Relaxed structures: In4GaSb5

In In4GaSb5, a fraction x of the Sb atoms was replaced by As. Every composition used one cell of 10 atoms with 5 of these sites, and the atoms and the lattice relaxed.

In4GaSb5 (Imm2), relaxed in PBEsol+D3(BJ) (SIESTA):
{"group": "Imm2", "cell": {"a": 4.536, "b": 22.633, "c": 6.382}, "sites": [["Ga", "2a", 0, 0, 0.9994], ["In", "4d", 0, 0.1972, 0.0014], ["In", "4d", 0, 0.4031, 0.999], ["Sb", "2b", 0, 0.5, 0.724], ["Sb", "4d", 0, 0.0944, 0.7561], ["Sb", "4d", 0, 0.3, 0.7568]]}

In4GaSb3As2 (Cm), relaxed in PBEsol (GPAW):
{"group": "Cm", "cell": {"a": 22.918, "b": 4.432, "c": 6.242, "beta": 105.62}, "sites": [["As", "2a", 0.0975, 0, 0.8526], ["As", "2a", 0.2971, 0, 0.0504], ["Ga", "2a", 0.0067, 0, 0.9946], ["In", "2a", 0.0962, 0.5, 0.6143], ["In", "2a", 0.1974, 0, 0.1871], ["In", "2a", 0.3031, 0.5, 0.8221], ["In", "2a", 0.3959, 0, 0.3831], ["Sb", "2a", 0.2, 0.5, 0.4588], ["Sb", "2a", 0.4061, 0.5, 0.6618], ["Sb", "2a", 0.5, 0, 0.2251]]}

In4GaSb3As2 (Cm), relaxed in PBEsol+D3(BJ) (SIESTA):
{"group": "Cm", "cell": {"a": 22.842, "b": 4.417, "c": 6.222, "beta": 105.57}, "sites": [["As", "2a", 0.0973, 0, 0.8523], ["As", "2a", 0.2969, 0, 0.0498], ["Ga", "2a", 0.0071, 0, 0.9957], ["In", "2a", 0.0959, 0.5, 0.6137], ["In", "2a", 0.1971, 0, 0.1869], ["In", "2a", 0.3035, 0.5, 0.8218], ["In", "2a", 0.3957, 0, 0.383], ["Sb", "2a", 0.2001, 0.5, 0.4596], ["Sb", "2a", 0.4067, 0.5, 0.6629], ["Sb", "2a", 0.4998, 0, 0.2243]]}

In4GaSb2As3 (Cm), relaxed in PBEsol (GPAW):
{"group": "Cm", "cell": {"a": 22.598, "b": 4.373, "c": 6.158, "beta": 105.72}, "sites": [["As", "2a", 0.0945, 0, 0.3387], ["As", "2a", 0.1998, 0.5, 0.943], ["As", "2a", 0.4057, 0.5, 0.1528], ["Ga", "2a", 0.4998, 0.5, 0.0195], ["In", "2a", 0.1031, 0.5, 0.5898], ["In", "2a", 0.1908, 0, 0.1747], ["In", "2a", 0.3033, 0.5, 0.8206], ["In", "2a", 0.4033, 0, 0.393], ["Sb", "2a", 0.003, 0.5, 0.7792], ["Sb", "2a", 0.2968, 0, 0.5387]]}

In4GaSb2As3 (Cm), relaxed in PBEsol+D3(BJ) (SIESTA):
{"group": "Cm", "cell": {"a": 22.525, "b": 4.359, "c": 6.14, "beta": 105.7}, "sites": [["As", "2a", 0.0938, 0, 0.8467], ["As", "2a", 0.3, 0, 0.0571], ["As", "2a", 0.4061, 0.5, 0.6618], ["Ga", "2a", 0.0003, 0, 0.9808], ["In", "2a", 0.0965, 0.5, 0.6061], ["In", "2a", 0.1963, 0, 0.1791], ["In", "2a", 0.3097, 0.5, 0.826], ["In", "2a", 0.3968, 0, 0.4102], ["Sb", "2a", 0.2035, 0.5, 0.4625], ["Sb", "2a", 0.4969, 0, 0.2197]]}

In4GaSbAs4 (Imm2), relaxed in PBEsol+D3(BJ) (SIESTA):
{"group": "Imm2", "cell": {"a": 4.302, "b": 21.385, "c": 6.065}, "sites": [["As", "4d", 0, 0.0967, 0.245], ["As", "4d", 0, 0.2968, 0.2428], ["Ga", "2a", 0, 0, 0.0258], ["In", "4d", 0, 0.1965, 0.991], ["In", "4d", 0, 0.3971, 0.9946], ["Sb", "2b", 0, 0.5, 0.2774]]}

In4GaAs5 (Imm2), relaxed in PBEsol+D3(BJ) (SIESTA):
{"group": "Imm2", "cell": {"a": 4.235, "b": 21.169, "c": 5.972}, "sites": [["As", "2b", 0, 0.5, 0.7211], ["As", "4d", 0, 0.094, 0.7575], ["As", "4d", 0, 0.3001, 0.7577], ["Ga", "2a", 0, 0, 0.9982], ["In", "4d", 0, 0.1972, 0.0013], ["In", "4d", 0, 0.4036, 0.9988]]}
